Relaxed structures: LiFeP

The amount of Cr in LiFeP was varied, by putting it in place of one Fe atom in cells of 24 and 12 atoms. In each cell the atoms and the lattice relaxed.

Cr substituting for Fe in LiFeP (P4/nmm), 12.5% Cr, spin-polarized, relaxed in PBEsol (GPAW):
{"group": "I-4m2", "cell": {"a": 7.298, "c": 11.877}, "sites": [["Cr", "2a", 0, 0, 0], ["Fe", "2b", 0, 0, 0.5], ["Fe", "4f", 0, 0.5, 0.0011], ["Fe", "8g", 0.2479, 0.2479, 0], ["Li", "8i", 0, 0.2501, 0.3275], ["Li", "8i", 0, 0.2538, 0.8245], ["P", "8i", 0, 0.2507, 0.6031], ["P", "8i", 0, 0.2547, 0.1094]]}

Cr substituting for Fe in LiFeP (P4/nmm), 25% Cr, spin-polarized, relaxed in PBEsol (GPAW):
{"group": "I-42m", "cell": {"a": 5.137, "c": 12.039}, "sites": [["Cr", "2a", 0, 0, 0], ["Fe", "2b", 0, 0, 0.5], ["Fe", "4c", 0, 0.5, 0], ["Li", "8i", 0.2474, 0.2474, 0.325], ["P", "8i", 0.2467, 0.2467, 0.6085]]}
